Relaxed structures: NaBa2O6I

In NaBa2O6I, one O atom in 18 was replaced by N, F or S. All runs used one cell of 30 atoms, in which the atoms and the lattice relaxed.

NaBa2O6I (I4/mmm), relaxed in r2SCAN (VASP):
{"group": "I4/mmm", "cell": {"a": 5.894, "c": 8.333}, "sites": [["Ba", "4d", 0, 0.5, 0.25], ["I", "2b", 0, 0, 0.5], ["Na", "2a", 0, 0, 0], ["O", "4e", 0, 0, 0.2744], ["O", "8h", 0.2256, 0.2256, 0.5]]}

NaBa2O6I (I4/mmm), relaxed in PBEsol (GPAW):
{"group": "I4/mmm", "cell": {"a": 5.923, "c": 8.374}, "sites": [["Ba", "4d", 0, 0.5, 0.25], ["I", "2b", 0, 0, 0.5], ["Na", "2a", 0, 0, 0], ["O", "4e", 0, 0, 0.2702], ["O", "8h", 0.2298, 0.2298, 0.5]]}

F substituting for O in NaBa2O6I (I4/mmm), 1 in 18, spin-polarized, relaxed in r2SCAN (VASP):
30
Lattice="-4.2205 -4.1864 0 -4.2023 4.1682 0 -0.0091 -4.1773 -12.6188" pbc="T T T"
O -4.241 -4.17 -10.753
Ba -6.333 -2.074 -10.582
Ba -2.109 -2.093 -10.564
O -4.166 -0.001 -10.352
O -4.579 -6.467 -8.401
F -2.302 -4.662 -8.401
Na -4.345 -4.159 -8.401
O -6.519 -3.854 -8.401
O -3.844 -1.922 -8.401
I -4.109 0.007 -8.401
O -4.166 -0.001 -6.45
Ba -6.333 -2.074 -6.221
Ba -2.109 -2.093 -6.238
O -4.241 -4.17 -6.05
I -4.231 -4.172 -4.17
O -4.28 -2.292 -4.162
O -6.545 0.045 -4.181
Na -4.213 0.002 -4.172
O -1.894 -0.039 -4.159
O -4.157 2.301 -4.169
O -4.219 -4.176 -2.291
Ba -6.33 -2.09 -2.089
Ba -2.118 -2.081 -2.095
O -4.21 0.001 -1.893
Na -4.222 -4.175 -0.012
O -4.166 -1.877 -0.015
O -6.105 -0.048 -0.024
I -4.222 0.005 -0.014
O -2.334 0.054 -0.003
O -4.271 1.885 -0.022

F substituting for O in NaBa2O6I (I4/mmm), 1 in 18, spin-polarized, relaxed in PBEsol (GPAW):
30
Lattice="-4.222 -4.2039 0 -4.206 4.1879 0 -0.008 -4.1959 -12.7275" pbc="T T T"
O -4.226 -4.187 -10.814
Ba -6.33 -2.093 -10.69
Ba -2.115 -2.091 -10.661
O -4.205 -0.003 -10.467
O -4.7 -6.478 -8.474
F -2.246 -4.765 -8.474
Na -4.317 -4.192 -8.474
O -6.499 -3.77 -8.474
O -3.784 -1.948 -8.474
I -4.128 0.012 -8.474
O -4.205 -0.003 -6.481
Ba -6.33 -2.093 -6.257
Ba -2.115 -2.091 -6.286
O -4.226 -4.187 -6.133
I -4.228 -4.19 -4.205
O -4.373 -2.269 -4.194
O -1.93 -0.129 -4.207
Na -4.22 0.005 -4.21
O -6.509 0.139 -4.205
O -4.065 2.28 -4.202
O -4.228 -4.194 -2.28
Ba -6.332 -2.097 -2.105
Ba -2.118 -2.089 -2.115
O -4.22 0.001 -1.94
Na -4.228 -4.191 -0.01
O -4.073 -1.916 -0.018
O -6.144 -0.137 -0.013
I -4.22 0.005 -0.015
O -2.295 0.147 -0.015
O -4.365 1.927 -0.026

S substituting for O in NaBa2O6I (I4/mmm), 1 in 18, relaxed in r2SCAN (VASP):
30
Lattice="-4.3261 -4.2006 0 -4.3014 4.1751 0 -0.0123 -4.1878 -12.6367" pbc="T T T"
O -2.452 -4.173 -12.632
O -4.434 -4.216 -10.814
Ba -6.526 -2.201 -10.744
Ba -2.158 -2.093 -10.59
O -4.139 0.039 -10.331
O -4.516 -6.47 -8.425
S -2.145 -4.455 -8.425
Na -4.573 -4.099 -8.425
O -6.649 -3.842 -8.425
O -3.865 -1.805 -8.425
I -4.144 0.056 -8.425
O -4.139 0.039 -6.519
Ba -2.158 -2.093 -6.26
Ba -6.526 -2.201 -6.106
O -4.434 -4.216 -6.036
I -4.35 -4.217 -4.161
O -4.391 -2.332 -4.158
O -6.754 0.002 -4.218
Na -4.347 -0.041 -4.204
O -4.279 2.272 -4.157
O -1.92 -0.065 -4.09
O -4.293 -4.216 -2.287
Ba -6.506 -2.137 -2.084
Ba -2.192 -2.124 -2.13
O -4.281 -0.028 -1.926
O -4.292 -1.916 -0.056
O -6.234 -0.078 -0.123
I -4.338 -0.029 -0.052
O -4.379 1.855 -0.056
Na -0.033 -0.029 -0.01

S substituting for O in NaBa2O6I (I4/mmm), 1 in 18, relaxed in PBEsol (GPAW):
30
Lattice="-4.3432 -4.219 0 -4.3077 4.1823 0 -0.0178 -4.2006 -12.7443" pbc="T T T"
O -2.432 -4.136 -12.728
O -4.466 -4.249 -10.877
Ba -6.557 -2.226 -10.868
Ba -2.148 -2.116 -10.67
O -4.139 0.055 -10.45
O -4.637 -6.443 -8.497
S -2.158 -4.55 -8.497
Na -4.582 -4.068 -8.497
O -6.65 -3.724 -8.497
O -3.759 -1.82 -8.497
I -4.152 0.074 -8.497
O -4.139 0.055 -6.543
Ba -2.148 -2.116 -6.323
O -4.466 -4.249 -6.117
Ba -6.557 -2.226 -6.125
O -6.739 0.046 -4.266
I -4.373 -4.243 -4.195
O -4.484 -2.318 -4.185
Na -4.357 -0.056 -4.242
O -4.226 2.229 -4.182
O -1.968 -0.137 -4.116
O -4.3 -4.238 -2.276
Ba -2.211 -2.152 -2.151
Ba -6.536 -2.171 -2.098
O -4.282 -0.038 -1.973
O -4.244 -1.971 -0.068
O -6.293 -0.155 -0.133
I -4.355 -0.043 -0.055
O -4.466 1.882 -0.065
Na -4.34 4.145 -0.007
